Relaxed structures: CaMgPt2Al

The outermost plane of Al on both faces of a (100) film of CaMgPt2Al was replaced by Zn, Ga or In. The film has 25 atoms in its cell. They relaxed, at the in-plane lattice that an earlier step gave it.

A (100) film of CaMgPt2Al, about 10 Å thick, relaxed in PBEsol:
25
Lattice="4.0885 0 0 0 11.5006 0 0 0 21.1773" pbc="T T F"
Mg 0 2.697 6.351
Pt 2.044 10.076 6.437
Al 0 8.745 6.609
Pt 2.044 1.153 6.728
Ca 2.044 5.843 6.785
Pt 0 4.398 8.386
Al 2.044 2.871 8.488
Pt 0 7.094 8.531
Ca 0 0.039 8.558
Mg 2.044 8.69 8.575
Pt 2.044 1.394 10.589
Mg 0 2.993 10.589
Ca 2.044 5.746 10.589
Al 0 8.654 10.589
Pt 2.044 10.257 10.589
Ca 0 0.039 12.62
Pt 0 7.094 12.646
Mg 2.044 8.69 12.603
Al 2.044 2.871 12.689
Pt 0 4.398 12.792
Pt 2.044 1.153 14.449
Ca 2.044 5.843 14.392
Al 0 8.745 14.568
Pt 2.044 10.076 14.741
Mg 0 2.697 14.826

A (100) film of CaMgPt2Al, about 10 Å thick, with Zn for the outermost Al, relaxed in PBEsol:
25
Lattice="4.0885 0 0 0 11.5006 0 0 0 21.4758" pbc="T T F"
Mg 0 2.726 6.48
Pt 2.044 10.148 6.658
Zn 0 8.737 6.805
Pt 2.044 1.207 6.867
Ca 2.044 5.896 6.971
Pt 0 4.375 8.536
Al 2.044 2.864 8.654
Mg 2.044 8.669 8.71
Ca 0 11.491 8.666
Pt 0 7.03 8.794
Pt 2.044 1.379 10.738
Mg 0 2.951 10.738
Ca 2.044 5.715 10.738
Al 0 8.683 10.738
Pt 2.044 10.245 10.738
Pt 0 7.03 12.682
Al 2.044 2.864 12.822
Mg 2.044 8.669 12.766
Ca 0 11.491 12.81
Pt 0 4.375 12.94
Ca 2.044 5.896 14.505
Pt 2.044 1.207 14.609
Zn 0 8.737 14.671
Pt 2.044 10.148 14.818
Mg 0 2.726 14.996

A (100) film of CaMgPt2Al, about 10 Å thick, with Ga for the outermost Al, relaxed in PBEsol:
25
Lattice="4.0885 0 0 0 11.5006 0 0 0 21.4758" pbc="T T F"
Mg 0 2.713 6.494
Pt 2.044 10.1 6.599
Ga 0 8.73 6.736
Pt 2.044 1.172 6.867
Ca 2.044 5.859 6.947
Pt 0 4.391 8.539
Al 2.044 2.867 8.64
Ca 0 0.026 8.688
Pt 0 7.077 8.717
Mg 2.044 8.687 8.712
Pt 2.044 1.385 10.738
Mg 0 2.978 10.738
Ca 2.044 5.744 10.738
Al 0 8.655 10.738
Pt 2.044 10.249 10.738
Ca 0 0.026 12.788
Al 2.044 2.867 12.836
Pt 0 7.077 12.759
Mg 2.044 8.687 12.764
Pt 0 4.391 12.936
Ca 2.044 5.859 14.528
Pt 2.044 1.172 14.609
Ga 0 8.73 14.74
Pt 2.044 10.1 14.877
Mg 0 2.713 14.981

A (100) film of CaMgPt2Al, about 10 Å thick, with In for the outermost Al, relaxed in PBEsol:
25
Lattice="4.0885 0 0 0 11.5006 0 0 0 21.4758" pbc="T T F"
In 0 8.581 6.409
Mg 0 2.776 6.473
Pt 2.044 10.238 6.588
Pt 2.044 1.274 6.828
Ca 2.044 5.798 6.965
Ca 0 0.016 8.642
Pt 0 4.378 8.573
Al 2.044 2.857 8.67
Mg 2.044 8.703 8.657
Pt 0 7.046 8.773
Pt 2.044 1.35 10.738
Mg 0 2.93 10.738
Ca 2.044 5.748 10.738
Al 0 8.667 10.738
Pt 2.044 10.223 10.738
Pt 0 7.046 12.702
Ca 0 0.016 12.834
Al 2.044 2.857 12.806
Mg 2.044 8.703 12.818
Pt 0 4.378 12.903
Ca 2.044 5.798 14.51
Pt 2.044 1.274 14.648
Pt 2.044 10.238 14.888
Mg 0 2.776 15.003
In 0 8.581 15.067
